Crystal record: PbSi7C8 (F-43m)

PbSi7C8 was derived from SnSi7C8 (F-43m; itself made from SiC by substitution) by replacing Sn by Pb.

Method
The geometry is from r2SCAN (VASP, 520 eV cutoff) under symmetry constraints. Single-point runs followed with the hybrid HSE06 (VASP).

Computing times, on virtual CPUs of a shared Intel Xeon server
Method | k-points | One run
r2SCAN (VASP) | 5×5×5 | 2.6 min on 1 CPU
mBJ (VASP) | 5×5×5 | 3 min on 1 CPU
HSE06 (VASP) | 3×3×3 | 8.9 min on 2 CPUs
HSE12 (VASP) | 3×3×3 | 10 min on 2 CPUs
One run is the wall time to compute the 16-atom cell from scratch, at fixed geometry with those k-points, plus any analysis of its bands, orbitals and charges, which differs between methods.

Spin-orbit coupling is left out of the properties listed below, though the crystal holds Pb. The formation energy's elemental references include diamond-cubic C. For the thermal conductivity, force constants were fitted to randomly displaced supercells, with k-meshes of their own, for the phonons' Boltzmann equation with three-phonon, four-phonon and isotope scattering. The crystal is perfect, ordered and at its 0 K volume, and conduction and scattering by electrons are left out. With r2SCAN or PBEsol, half of about 90 measured crystals came within a fifth and nine in ten within a factor of 2, not counting the softest and most anharmonic, for which no value is given. Where no program gave Born charges under r2SCAN, PBEsol's were used, which in eleven tests changed a value by up to 4%. A random alloy can conduct several times less than an ordered one, and tens of times less if its masses differ widely. A learned potential lacks long-range dipole forces, and is typically 10 to 25% from DFT.

Properties
Property | r2SCAN | HSE06
Band gap (eV) | 1.83 | 2.30
Formation energy (eV/atom) | −0.028 | n/a
Volume per atom (Å³) | 11.18 | n/a
Mean lattice thermal conductivity at 300 K (W/(m K)) | 118 | n/a

In r2SCAN the gap is nearly direct; the valence edge is mainly C p.

Stability
At 0 K, r2SCAN finds no imaginary vibration at the zone centre.

Structure
The crystal is cubic (F-43m). Its primitive cell in extended XYZ format, in Å:
16
Lattice="0 4.4723 4.4723 4.4723 0 4.4723 4.4723 4.4723 0" pbc="T T T"
C 3.464 3.464 5.48
C 1.118 3.354 3.354
C 1.118 1.118 1.118
C 3.354 1.118 3.354
C 3.464 5.48 3.464
C 5.48 5.48 5.48
C 5.48 3.464 3.464
C 3.354 3.354 1.118
Si 6.688 4.472 4.472
Si 4.472 4.472 2.256
Si 4.472 6.688 4.472
Si 2.236 2.236 2.236
Si 4.472 2.256 4.472
Si 4.472 4.472 6.688
Si 2.256 4.472 4.472
Pb 6.708 6.708 6.708